Crystal record: FeRu3Al8 (Immm)

FeRu3Al8 was built from RuAl2 (I4/mmm) by replacing 25% of the Ru by Fe in an ordered pattern.

How was it computed?
r2SCAN: meta-GGA DFT (VASP), gave the structure
PBEsol: plane-wave DFT (VASP), relaxed for itself

Computing times, on virtual CPUs of a shared Intel Xeon server
Method | k-points | One run
r2SCAN (VASP) | 8×8×8 | 2.5 min on 6 CPUs
PBEsol (VASP) | 8×8×8 | 1.9 min on 4 CPUs
One run is the wall time to compute the 12-atom cell from scratch, at fixed geometry with those k-points, plus any analysis of its bands, orbitals and charges, which differs between methods.

The properties listed below are for a state with no moment on Fe. The thermal expansion is from quasi-harmonic theory to first order, for the perfect crystal. Against 74 measured crystals, r2SCAN's mean coefficient was typically 10% off, and one time in ten 30% or more. PBEsol's was no worse, at 9% and 21%. The phonons were computed in supercells, with k-meshes of their own and a smearing of 0.3 eV. The heat capacity is that of harmonic phonons and any free electrons at the static lattice, with the work of expansion. Against 65 measured crystals, the heat capacity in r2SCAN or PBEsol was typically 1.5% off, and one time in ten 5% or more.

What does the calculation predict?
Property | Method and value
Formation energy (eV/atom) | r2SCAN gives −0.628, PBEsol gives −0.584
Volume per atom (Å³) | r2SCAN gives 13.43, PBEsol gives 13.42
Mean linear thermal expansion coefficient at 300 K (10⁻⁶/K) | r2SCAN gives 7.85
Heat capacity at constant pressure at 300 K (J/(K·mol of atoms)) | r2SCAN gives 21.6

It has no band gap in r2SCAN, and the states at the Fermi level are mainly Fe d and Ru d.

What is known of its stability?
At 0 K, r2SCAN finds no imaginary vibration at the zone centre. Its r2SCAN energy of mixing from RuAl2 and FeAl2 in the I4/mmm structure is +10 meV/atom.

Where are the atoms?
data_FeRu3Al8
_symmetry_space_group_name_H-M 'Immm'
_symmetry_Int_Tables_number 71
_cell_length_a 4.371
_cell_length_b 8.437
_cell_length_c 8.739
_cell_angle_alpha 90
_cell_angle_beta 90
_cell_angle_gamma 90
loop_
_atom_site_label
_atom_site_fract_x
_atom_site_fract_y
_atom_site_fract_z
Al1 0.5 0.1573 0
Al2 0 0.1578 0.2463
Al3 0 0.3411 0
Fe1 0 0 0
Ru1 0.5 0 0.2489
Ru2 0 0 0.5